Tetragonal MgMnCu4Zn2 from first principles

The starting structure is a calculated one from the Open Quantum Materials Database.

How was it computed?
VASP relaxed the cell in r2SCAN, with PBE PAW potentials (Mg, Mn_pv, Cu, Zn), a 500 eV cutoff, Gaussian smearing of 0.1 eV. That geometry also served for optPBE-vdW (VASP). A copy was also relaxed with PBEsol (VASP) and the machine-learned potential PET-OMat-S.

Computing times, on virtual CPUs of a shared Intel Xeon server
Method | k-points | One run
r2SCAN (VASP) | 8×8×3 | not given
r2SCAN (GPAW) | 8×8×3 | 13 min on 8 CPUs
PBEsol (VASP) | 8×8×3 | not given
optPBE-vdW (VASP) | 8×8×3 | not given
PET-OMat-S | n/a | under 1 s on 1 CPU
PBEsol+DMFT (w2dynamics) | 8×8×6 | not given
One run is the wall time to compute the 16-atom cell from scratch, at fixed geometry with those k-points, plus any analysis of its bands, orbitals and charges, which differs between methods. DMFT's k-points and times are for primitive cells, which can have fewer atoms, and one run covers its bands and all the iterations of its loop.

r2SCAN tends to overstate a metal's moments. The formation energy's elemental references include antiferromagnetic fcc Mn. optPBE-vdW is a nonlocal van der Waals functional whose exchange was fitted to molecular dimers. The density of states is a broadened average over interpolated bands, and can be 20% or more from the value at the Fermi level itself. Bulk MgMnCu4Zn2 was computed with one antiparallel order, which can lower its symmetry. At its relaxed geometry under PBEsol, the parallel order ends about 50 meV per magnetic atom higher, and no other order was tried. The k-mesh alone can make changes of about 3% in the density of states, so its trend here is hardly resolved.

Where are the atoms?
Tetragonal, P4/mmm (No. 123), with a = 4.175 Å, c = 6.056 Å
Mg 1a (0, 0, 0)
Mn 1d (1/2, 1/2, 1/2)
Cu 4i (0, 1/2, 0.257)
Zn 1b (0, 0, 1/2), 1c (1/2, 1/2, 0)

What does the calculation predict?
Property | Method and value
Formation energy (eV/atom) | r2SCAN gives −0.089, PBEsol gives −0.017, PET-OMat-S gives −0.050
Volume per atom (Å³) | r2SCAN gives 13.20, PBEsol gives 12.87, PET-OMat-S gives 13.43
Bulk modulus (GPa) | PET-OMat-S gives 101
Density of states within 0.4 eV of E_F (states/eV per atom) | r2SCAN gives 0.30, PBEsol gives 0.36, optPBE-vdW gives 0.37

It has no band gap in r2SCAN. Dynamical mean-field theory (PBEsol+DMFT in w2dynamics; U = 6 eV and J = 0.76 eV on Mn d) describes the paramagnet at 600 K. Such results depend on U and J. The paramagnet is a bad metal, in which d electrons of Mn scatter too strongly to form quasiparticles, so it has no mass enhancement. It has unscreened d moments of up to 3.3 μB.

What is known of its stability?
At 0 K, PET-OMat-S finds it unstable, with imaginary vibration in a supercell of 64 atoms (down to 38i cm⁻¹).